Relaxed structures: BAl5N5P

A uniaxial stress strained BAl5N5P along [0001]. Positive strain is tensile. Indices refer to the conventional cell of the ordered crystal (P3m1). The atoms and the rest of the lattice relaxed, so that the only stress is the imposed one.

BAl5N5P (P3m1), +0.8% uniaxial strain along [0001], relaxed in LDA (GPAW):
{"group": "P3m1", "cell": {"a": 3.102, "c": 15.302}, "sites": [["Al", "1a", 0, 0, 0.1615], ["Al", "1a", 0, 0, 0.4876], ["Al", "1a", 0, 0, 0.8354], ["Al", "1c", "2/3", "1/3", 0.3244], ["Al", "1c", "2/3", "1/3", 0.9986], ["B", "1c", "2/3", "1/3", 0.6941], ["N", "1a", 0, 0, 0.2856], ["N", "1a", 0, 0, 0.9597], ["N", "1c", "2/3", "1/3", 0.1227], ["N", "1c", "2/3", "1/3", 0.4486], ["N", "1c", "2/3", "1/3", 0.7976], ["P", "1a", 0, 0, 0.6442]]}

BAl5N5P (P3m1), +1.6% uniaxial strain along [0001], relaxed in LDA (GPAW):
{"group": "P3m1", "cell": {"a": 3.098, "c": 15.424}, "sites": [["Al", "1a", 0, 0, 0.1617], ["Al", "1a", 0, 0, 0.488], ["Al", "1a", 0, 0, 0.8355], ["Al", "1c", "2/3", "1/3", 0.3247], ["Al", "1c", "2/3", "1/3", 0.9988], ["B", "1c", "2/3", "1/3", 0.6942], ["N", "1a", 0, 0, 0.2854], ["N", "1a", 0, 0, 0.9593], ["N", "1c", "2/3", "1/3", 0.1224], ["N", "1c", "2/3", "1/3", 0.4484], ["N", "1c", "2/3", "1/3", 0.7972], ["P", "1a", 0, 0, 0.6445]]}

BAl5N5P (P3m1), +2.4% uniaxial strain along [0001], relaxed in LDA (GPAW):
{"group": "P3m1", "cell": {"a": 3.095, "c": 15.545}, "sites": [["Al", "1a", 0, 0, 0.1619], ["Al", "1a", 0, 0, 0.4883], ["Al", "1a", 0, 0, 0.8357], ["Al", "1c", "2/3", "1/3", 0.3249], ["Al", "1c", "2/3", "1/3", 0.9989], ["B", "1c", "2/3", "1/3", 0.6944], ["N", "1a", 0, 0, 0.2851], ["N", "1a", 0, 0, 0.959], ["N", "1c", "2/3", "1/3", 0.1221], ["N", "1c", "2/3", "1/3", 0.4482], ["N", "1c", "2/3", "1/3", 0.7969], ["P", "1a", 0, 0, 0.6447]]}

BAl5N5P (P3m1), +2.4% uniaxial strain along [0001], other dimensions held, relaxed in LDA (GPAW):
{"group": "P3m1", "cell": {"a": 3.107, "c": 15.545}, "sites": [["Al", "1a", 0, 0, 0.1617], ["Al", "1a", 0, 0, 0.488], ["Al", "1a", 0, 0, 0.8356], ["Al", "1c", "2/3", "1/3", 0.3247], ["Al", "1c", "2/3", "1/3", 0.9988], ["B", "1c", "2/3", "1/3", 0.6945], ["N", "1a", 0, 0, 0.2852], ["N", "1a", 0, 0, 0.9592], ["N", "1c", "2/3", "1/3", 0.1222], ["N", "1c", "2/3", "1/3", 0.4482], ["N", "1c", "2/3", "1/3", 0.7971], ["P", "1a", 0, 0, 0.6448]]}
